Relaxed structures: CuGaW2O8

Biaxial strain was applied to CuGaW2O8 in the (100) plane. Positive strain is tensile. Indices refer to the conventional cell of the ordered crystal (P2). The atoms and the rest of the lattice relaxed, so that the only stress is the imposed one.

CuGaW2O8 (P2), -1.5% biaxial strain in the (100) plane, relaxed in PBEsol (VASP):
{"group": "P2", "cell": {"a": 4.674, "b": 5.551, "c": 4.864, "beta": 90.55}, "sites": [["Cu", "1c", 0.5, 0.3251, 0], ["Ga", "1d", 0.5, 0.6626, 0.5], ["O", "2e", 0.2092, 0.1061, 0.1784], ["O", "2e", 0.2324, 0.8847, 0.6754], ["O", "2e", 0.2611, 0.6257, 0.1663], ["O", "2e", 0.2631, 0.3874, 0.6465], ["W", "1a", 0, 0.8233, 0], ["W", "1b", 0, 0.1812, 0.5]]}

CuGaW2O8 (P2), -0.75% biaxial strain in the (100) plane, relaxed in PBEsol (VASP):
{"group": "P2", "cell": {"a": 4.638, "b": 5.594, "c": 4.901, "beta": 90.64}, "sites": [["Cu", "1c", 0.5, 0.3272, 0], ["Ga", "1d", 0.5, 0.6615, 0.5], ["O", "2e", 0.2096, 0.1061, 0.1792], ["O", "2e", 0.2331, 0.884, 0.676], ["O", "2e", 0.2609, 0.6273, 0.1661], ["O", "2e", 0.2634, 0.3858, 0.6454], ["W", "1a", 0, 0.8254, 0], ["W", "1b", 0, 0.1793, 0.5]]}

CuGaW2O8 (P2), +0.75% biaxial strain in the (100) plane, relaxed in PBEsol (VASP):
{"group": "P2", "cell": {"a": 4.567, "b": 5.678, "c": 4.975, "beta": 90.79}, "sites": [["Cu", "1c", 0.5, 0.3309, 0], ["Ga", "1d", 0.5, 0.6596, 0.5], ["O", "2e", 0.2102, 0.1061, 0.1809], ["O", "2e", 0.2342, 0.8826, 0.677], ["O", "2e", 0.2605, 0.6305, 0.1658], ["O", "2e", 0.264, 0.3829, 0.6434], ["W", "1a", 0, 0.8292, 0], ["W", "1b", 0, 0.176, 0.5]]}

CuGaW2O8 (P2), +1.5% biaxial strain in the (100) plane, relaxed in PBEsol (VASP):
{"group": "P2", "cell": {"a": 4.533, "b": 5.72, "c": 5.012, "beta": 90.86}, "sites": [["Cu", "1c", 0.5, 0.3324, 0], ["Ga", "1d", 0.5, 0.6589, 0.5], ["O", "2e", 0.2103, 0.106, 0.1818], ["O", "2e", 0.2346, 0.882, 0.6776], ["O", "2e", 0.2604, 0.6321, 0.1657], ["O", "2e", 0.2643, 0.3815, 0.6425], ["W", "1a", 0, 0.8309, 0], ["W", "1b", 0, 0.1746, 0.5]]}

CuGaW2O8 (P2), +1.5% biaxial strain in the (100) plane, other dimensions held, relaxed in PBEsol (VASP):
{"group": "P2", "cell": {"a": 4.602, "b": 5.72, "c": 5.012, "beta": 90.73}, "sites": [["Cu", "1c", 0.5, 0.33, 0], ["Ga", "1d", 0.5, 0.6601, 0.5], ["O", "2e", 0.2068, 0.1061, 0.1816], ["O", "2e", 0.2326, 0.8815, 0.6776], ["O", "2e", 0.2602, 0.6333, 0.1652], ["O", "2e", 0.2638, 0.3812, 0.641], ["W", "1a", 0, 0.8296, 0], ["W", "1b", 0, 0.1761, 0.5]]}
